Mg5ZnS3Se3 (R3)

Mg5ZnS3Se3 was built from Cd5ZnS3Se3 (R3; itself made from CdS by substitution) by replacing Cd by Mg.

The geometry is from r2SCAN (our DFT code, 500 eV cutoff) under symmetry constraints. Single-point runs followed with the hybrid HSE06 (VASP). Values from PBEsol (our DFT code) and the machine-learned potential MACE-MPA-0 follow a separate relaxation.

Computing times, on virtual CPUs of a shared AMD EPYC server
Method | k-points | One run
r2SCAN (our DFT code) | 5×5×5 | 1.8 min on 1 CPU
PBEsol (our DFT code) | 5×5×5 | 65 s on 1 CPU
r2SCAN+rVV10+SOC (our DFT code) | 5×5×5 | 2 min on 4 CPUs
TASK (VASP) | 5×5×5 | not given
HSE06 (VASP) | 3×3×3 | not given
MACE-MPA-0 | n/a | under 1 s on 1 CPU
One run is the wall time to compute the 12-atom cell from scratch, at fixed geometry with those k-points, plus any analysis of its bands, orbitals and charges, which differs between methods.

The formation energy's elemental references include the S8 molecule.

Property | Method and value
Band gap (eV) | r2SCAN gives 3.17, HSE06 gives 3.58, PBEsol gives 2.42
Formation energy (eV/atom) | r2SCAN gives −1.437, PBEsol gives −1.202, MACE-MPA-0 gives −1.223
Volume per atom (Å³) | r2SCAN gives 23.86, PBEsol gives 23.66, MACE-MPA-0 gives 24.57
Bulk modulus (GPa) | MACE-MPA-0 gives 50
Harmonic-mean electron mass (m_e) | r2SCAN gives 0.250
Harmonic-mean hole mass (m_e) | r2SCAN gives 0.70
Highest TO phonon at Γ (cm⁻¹) | r2SCAN gives 338, PBEsol gives 335, MACE-MPA-0 gives 310

In r2SCAN the gap is direct; the valence edge is mainly Se p. TASK in the program VASP disagrees on the band gap, giving 4.61 eV.

At 0 K, r2SCAN finds no imaginary vibration at the zone centre.

The crystal is trigonal (R3). Its primitive cell in extended XYZ format, in Å:
12
Lattice="3.5349 2.0409 6.6148 -3.5349 2.0409 6.6148 0 -4.0818 6.6148" pbc="T T T"
S 2.275 0.019 7.396
S -1.121 -1.98 7.396
S -1.154 1.96 7.396
Zn 0 0 6.67
Se 0 0 17.306
Se 0 0 4.189
Se 0 0 10.804
Mg 2.33 0.021 9.849
Mg 0 0 0.036
Mg -1.147 -2.028 9.849
Mg -1.183 2.007 9.849
Mg 0 0 13.363

Zn has 3 S at 2.39 and 1 Se at 2.48 Å.